Computed properties of Pd6AuSn (P-6m2)

This crystal was built from Cu6InSn (P-6m2) by replacing In by Au, then replacing Cu by Pd.

r2SCAN: meta-GGA DFT (our DFT code), gave the structure
HSE06: hybrid DFT (our DFT code), relaxed for itself
PBEsol: plane-wave DFT (our DFT code), relaxed for itself
PET-MAD-S 1.6: machine-learned potential, relaxed for itself

Computing times, on virtual CPUs of a shared AMD EPYC server
Method | k-points | One run
r2SCAN (our DFT code) | 8×8×8 | 74 s on 1 CPU
r2SCAN (GPAW) | 8×8×8 | not given
PBEsol (our DFT code) | 8×8×8 | 49 s on 1 CPU
mBEEF (VASP) | 8×8×8 | not given
MS2 (GPAW) | 8×8×8 | not given
HSE06 (our DFT code) | 7×7×7 | 51 s on 8 CPUs
PET-MAD-S 1.6 | n/a | 1 s on 1 CPU
One run is the wall time to compute the 8-atom cell from scratch, at fixed geometry with those k-points, plus any analysis of its bands, orbitals and charges, which differs between methods.

HSE06 tends to make a metal's bands too wide and its moments too large, so a GGA is often nearer to measurement. The density of states is a broadened average over interpolated bands, and can be 20% or more from the value at the Fermi level itself.

The crystal is hexagonal, P-6m2 (No. 187), with a = 5.610 Å, c = 4.633 Å. Its sites are Pd 3j (0.1674, 0.3348, 0), 3k (0.0002, 0.5001, 1/2); Au 1e (2/3, 1/3, 0); Sn 1b (0, 0, 1/2).

At 0 K, PET-MAD-S 1.6 finds no imaginary vibration in a supercell of 64 atoms.

Property | r2SCAN | HSE06 | PBEsol | PET-MAD-S 1.6
Formation energy (eV/atom) | −0.285 | −0.394 | −0.288 | −0.274
Volume per atom (Å³) | 15.78 | 15.78 | 15.42 | 15.88
Bulk modulus (GPa) | n/a | n/a | n/a | 157
Density of states within 0.4 eV of E_F (states/eV per atom) | 0.89 | 0.54 | 0.97 | n/a

It has no band gap in r2SCAN, and the states at the Fermi level are mainly Pd d. It has none in HSE06 either.